Relaxed structures: Ti4GaSn

In Ti4GaSn, every Sn atom was replaced by Ge, In or Pb. Each began in the structure of Ti4GaSn, and the atoms and the lattice relaxed within its symmetry.

Ti4GaSn (P-6m2), relaxed in HSE03:
{"group": "P-6m2", "cell": {"a": 4.607, "c": 5.563}, "sites": [["Ga", "1b", 0, 0, 0.5], ["Sn", "1c", "1/3", "2/3", 0], ["Ti", "1a", 0, 0, 0], ["Ti", "1d", "1/3", "2/3", 0.5], ["Ti", "2i", "2/3", "1/3", 0.2537]]}

Ti4GaGe (P-6m2), relaxed in PBEsol:
{"group": "P-6m2", "cell": {"a": 4.467, "c": 5.337}, "sites": [["Ga", "1b", 0, 0, 0.5], ["Ge", "1c", "1/3", "2/3", 0], ["Ti", "1a", 0, 0, 0], ["Ti", "1d", "1/3", "2/3", 0.5], ["Ti", "2i", "2/3", "1/3", 0.2469]]}

Ti4GaGe (P-6m2), relaxed in HSE06:
{"group": "P-6m2", "cell": {"a": 4.471, "c": 5.427}, "sites": [["Ga", "1b", 0, 0, 0.5], ["Ge", "1c", "1/3", "2/3", 0], ["Ti", "1a", 0, 0, 0], ["Ti", "1d", "1/3", "2/3", 0.5], ["Ti", "2i", "2/3", "1/3", 0.2482]]}

Ti4GaIn (P-6m2), relaxed in PBEsol:
{"group": "P-6m2", "cell": {"a": 4.592, "c": 5.508}, "sites": [["Ga", "1b", 0, 0, 0.5], ["In", "1c", "1/3", "2/3", 0], ["Ti", "1a", 0, 0, 0], ["Ti", "1d", "1/3", "2/3", 0.5], ["Ti", "2i", "2/3", "1/3", 0.262]]}

Ti4GaIn (P-6m2), relaxed in HSE06:
{"group": "P-6m2", "cell": {"a": 4.606, "c": 5.592}, "sites": [["Ga", "1b", 0, 0, 0.5], ["In", "1c", "1/3", "2/3", 0], ["Ti", "1a", 0, 0, 0], ["Ti", "1d", "1/3", "2/3", 0.5], ["Ti", "2i", "2/3", "1/3", 0.2594]]}

Ti4GaPb (P-6m2), relaxed in PBEsol:
{"group": "P-6m2", "cell": {"a": 4.633, "c": 5.521}, "sites": [["Ga", "1b", 0, 0, 0.5], ["Pb", "1c", "1/3", "2/3", 0], ["Ti", "1a", 0, 0, 0], ["Ti", "1d", "1/3", "2/3", 0.5], ["Ti", "2i", "2/3", "1/3", 0.2591]]}

Ti4GaPb (P-6m2), relaxed in HSE03:
{"group": "P-6m2", "cell": {"a": 4.644, "c": 5.604}, "sites": [["Ga", "1b", 0, 0, 0.5], ["Pb", "1c", "1/3", "2/3", 0], ["Ti", "1a", 0, 0, 0], ["Ti", "1d", "1/3", "2/3", 0.5], ["Ti", "2i", "2/3", "1/3", 0.2583]]}

Ti4GaPb (P-6m2), relaxed in HSE06:
{"group": "P-6m2", "cell": {"a": 4.636, "c": 5.605}, "sites": [["Ga", "1b", 0, 0, 0.5], ["Pb", "1c", "1/3", "2/3", 0], ["Ti", "1a", 0, 0, 0], ["Ti", "1d", "1/3", "2/3", 0.5], ["Ti", "2i", "2/3", "1/3", 0.2582]]}

Ti4GaGe (P-6m2), held on the lattice of Ti4GaSn, relaxed in r2SCAN:
{"group": "P-6m2", "cell": {"a": 4.623, "c": 5.551}, "sites": [["Ga", "1b", 0, 0, 0.5], ["Ge", "1c", "1/3", "2/3", 0], ["Ti", "1a", 0, 0, 0], ["Ti", "1d", "1/3", "2/3", 0.5], ["Ti", "2i", "2/3", "1/3", 0.2483]]}

Ti4GaGe (P-6m2), held on the lattice of Ti4GaSn, relaxed in PBEsol:
{"group": "P-6m2", "cell": {"a": 4.594, "c": 5.481}, "sites": [["Ga", "1b", 0, 0, 0.5], ["Ge", "1c", "1/3", "2/3", 0], ["Ti", "1a", 0, 0, 0], ["Ti", "1d", "1/3", "2/3", 0.5], ["Ti", "2i", "2/3", "1/3", 0.2468]]}

Ti4GaGe (P-6m2), held on the lattice of Ti4GaSn, relaxed in HSE06:
{"group": "P-6m2", "cell": {"a": 4.6, "c": 5.564}, "sites": [["Ga", "1b", 0, 0, 0.5], ["Ge", "1c", "1/3", "2/3", 0], ["Ti", "1a", 0, 0, 0], ["Ti", "1d", "1/3", "2/3", 0.5], ["Ti", "2i", "2/3", "1/3", 0.2488]]}
